Relaxed structures: Ti3TaAl4

One point defect at a time was put into Ti3TaAl4: Ti-on-Al antisite (site 2 of 2); H interstitial. The perfect cell has 32 atoms. Its lattice was held, and the atoms relaxed.

Ti3TaAl4 (C2/m), relaxed in PBEsol:
{"group": "C2/m", "cell": {"a": 9.857, "b": 5.593, "c": 4.93, "beta": 110.83}, "sites": [["Al", "4f", 0.25, 0.25, 0.5], ["Al", "4g", 0, 0.2483, 0], ["Ta", "2d", 0, 0.5, 0.5], ["Ti", "2c", 0, 0, 0.5], ["Ti", "4i", 0.2494, 0.5, 0.0024]]}

A neutral Ti-on-Al antisite (site 2 of 2) in Ti3TaAl4 (C2/m), 32-atom cell, relaxed in r2SCAN:
32
Lattice="-1.7562 5.6237 4.6345 -1.7562 -5.6237 4.6345 9.9077 0 -0.0119" pbc="T T T"
Ti 4.098 -2.827 2.329
Al 1.594 -1.418 2.314
Al 6.549 -1.396 2.308
Ti -0.864 -0.009 2.288
Ta 4.042 -0.007 2.329
Ti 1.599 1.406 2.314
Al 6.553 1.406 2.308
Ti 4.061 2.821 2.34
Ti 0.697 -5.617 4.629
Al 3.181 -4.214 4.644
Al 8.147 -4.226 4.62
Ti 5.695 -2.812 4.597
Al 3.199 -1.425 4.638
Al 8.15 -1.387 4.613
Ti 0.76 0.009 4.603
Al -1.74 1.402 4.619
Al 3.203 1.414 4.631
Ti 0.744 2.806 4.634
Ti 5.683 2.818 4.637
Al 3.197 4.218 4.633
Al 8.152 4.218 4.618
Ti 0.682 -2.82 4.66
Ti 5.654 0 4.654
Ta -2.601 -2.805 6.934
Al -0.152 -1.394 6.949
Al 4.8 -1.416 6.944
Ta 2.339 0.012 6.95
Ti 7.251 0.015 6.922
Al -0.157 1.406 6.949
Al 4.797 1.406 6.943
Ta 7.254 2.799 6.936
Ti 3.91 -0.006 9.249

A neutral Ti-on-Al antisite (site 2 of 2) in Ti3TaAl4 (C2/m), 32-atom cell, relaxed in PBEsol:
32
Lattice="-1.7477 5.5931 4.6104 -1.7477 -5.5931 4.6104 9.8572 0 -0.0127" pbc="T T T"
Ti 2.434 0.004 0.001
Ti 4.079 -2.808 2.316
Al 1.583 -1.413 2.301
Al 6.514 -1.384 2.295
Ti -0.854 -0.008 2.271
Ta 4.01 -0.002 2.322
Ti 1.59 1.398 2.302
Al 6.519 1.398 2.296
Ti 4.035 2.805 2.333
Al 3.164 -4.19 4.622
Al 8.109 -4.207 4.594
Ti 0.674 -2.806 4.638
Ti 5.67 -2.798 4.576
Al 3.181 -1.424 4.617
Al 8.109 -1.373 4.584
Ti 0.759 0.009 4.576
Ti 5.621 0.002 4.625
Al -1.731 1.394 4.593
Al 3.182 1.41 4.608
Ti 0.747 2.792 4.603
Ti 5.645 2.803 4.616
Al 3.18 4.202 4.613
Al 8.11 4.188 4.589
Ta -2.576 -2.794 6.892
Al -0.15 -1.383 6.913
Al 4.776 -1.413 6.907
Ta 2.327 0.013 6.913
Ti 7.212 0.012 6.886
Al -0.157 1.398 6.912
Al 4.771 1.398 6.906
Ta 7.216 2.783 6.899
Ti 3.898 -0.006 9.196

A neutral H interstitial in Ti3TaAl4 (C2/m), 32-atom cell, relaxed in r2SCAN:
33
Lattice="-1.7562 5.6237 4.6345 -1.7562 -5.6237 4.6345 9.9077 0 -0.0119" pbc="T T T"
Al 6.579 -1.366 2.234
Al 1.576 -1.36 2.283
Ti 9.008 0.043 2.271
Ta 4.045 0.052 2.272
Al 6.531 1.444 2.271
Al 1.571 1.45 2.282
H 4.851 -1.365 3.441
Ti 5.652 -5.578 4.593
Al 3.174 -4.162 4.593
Al 8.13 -4.184 4.586
Ti 0.675 -2.771 4.615
Ti 5.658 -2.779 4.588
Al 3.119 -1.37 4.628
Al 8.124 -1.359 4.585
Ti 0.697 0.045 4.587
Ti 5.647 0.045 4.601
Al 8.129 1.441 4.586
Al 3.171 1.453 4.595
Ti 5.665 2.85 4.572
Ti 0.682 2.852 4.617
Al 3.177 4.252 4.596
Al 8.13 4.269 4.584
Ti 2.295 -2.771 6.914
Ta 7.251 -2.771 6.904
Al -0.185 -1.365 6.915
Al 4.771 -1.362 6.904
Ta 2.284 0.046 6.92
Ti 7.246 0.045 6.903
Al -0.183 1.449 6.915
Al 4.773 1.452 6.906
Ti 2.296 2.854 6.906
Ta 7.264 2.852 6.898
Ti -1.041 0.045 9.213

A neutral H interstitial in Ti3TaAl4 (C2/m), 32-atom cell, relaxed in PBEsol:
33
Lattice="-1.7477 5.5931 4.6104 -1.7477 -5.5931 4.6104 9.8572 0 -0.0127" pbc="T T T"
Al 6.546 -1.357 2.221
Al 1.567 -1.353 2.27
Ti 8.963 0.044 2.257
Ta 4.023 0.053 2.257
Al 1.562 1.442 2.27
Al 6.497 1.436 2.259
H 4.83 -1.361 3.424
Ti 5.635 2.834 4.549
Ti 5.624 -5.547 4.565
Al 8.088 -4.163 4.561
Al 3.158 -4.138 4.568
Ti 0.673 -2.757 4.588
Ti 5.63 -2.766 4.566
Al 3.102 -1.364 4.604
Al 8.082 -1.349 4.56
Ti 0.69 0.045 4.565
Ti 5.618 0.047 4.576
Al 3.155 1.447 4.571
Al 8.087 1.431 4.561
Ti 0.681 2.837 4.59
Al 3.16 4.228 4.571
Al 8.088 4.247 4.56
Ti 2.282 -2.757 6.879
Ta 7.213 -2.756 6.867
Al -0.184 -1.357 6.879
Al 4.746 -1.355 6.867
Ta 2.273 0.047 6.882
Ti 7.208 0.045 6.866
Al -0.183 1.441 6.879
Al 4.748 1.444 6.869
Ti 2.283 2.837 6.869
Ta 7.225 2.836 6.863
Ti -1.04 0.045 9.17
